Crystal record: Pt4Co2Ge3 (Amm2)

This crystal was built from Pt4Ni2Ge3 (Amm2; itself made from Pt2Ge by substitution) by replacing Ni by Co.

How was it computed?
GPAW relaxed the cell in PBE, with GPAW's PBE PAW data sets, plane waves to 650 eV, Gaussian smearing of 0.1 eV. That geometry also served for r2SCAN (VASP). A copy was also relaxed with the machine-learned potential PET-OMat-S.

Computing times, on virtual CPUs of a shared server
Method | k-points | One run
PBE (GPAW) | 9×5×5 | 3 min on 8 CPUs
r2SCAN (VASP) | 9×5×5 | not given
PET-OMat-S | n/a | under 1 s on 1 CPU
One run is the wall time to compute the 9-atom cell from scratch, at fixed geometry with those k-points, plus any analysis of its bands, orbitals and charges, which differs between methods.

The density of states is a broadened average over interpolated bands, and can be 20% or more from the value at the Fermi level itself. The spins were started parallel, and another order may lie lower.

Where are the atoms?
data_Pt4Co2Ge3
_symmetry_space_group_name_H-M 'Amm2'
_symmetry_Int_Tables_number 38
_cell_length_a 3.671
_cell_length_b 10.915
_cell_length_c 6.563
_cell_angle_alpha 90
_cell_angle_beta 90
_cell_angle_gamma 90
loop_
_atom_site_label
_atom_site_fract_x
_atom_site_fract_y
_atom_site_fract_z
Co1 0 0.1267 0.1319
Ge1 0 0.1725 0.4911
Ge2 0.5 0 0.0059
Pt1 0.5 0.2942 0.3161
Pt2 0.5 0 0.3844
Pt3 0 0 0.7315

What does the calculation predict?
Property | PBE | PET-OMat-S | r2SCAN
Formation energy (eV/atom) | −0.248 | −0.274 | n/a
Spin moment per atom (μB) | 0.18 | n/a | 0.28
Volume per atom (Å³) | 14.61 | 14.56 | n/a
Bulk modulus (GPa) | n/a | 177 | n/a
Density of states at E_F (states/eV per atom) | 0.66 | n/a | 0.34

It has no band gap in PBE, and the states at the Fermi level are mainly Co d and Pt d.

What is known of its stability?
At 0 K, PET-OMat-S finds a vibration that is very soft or unstable.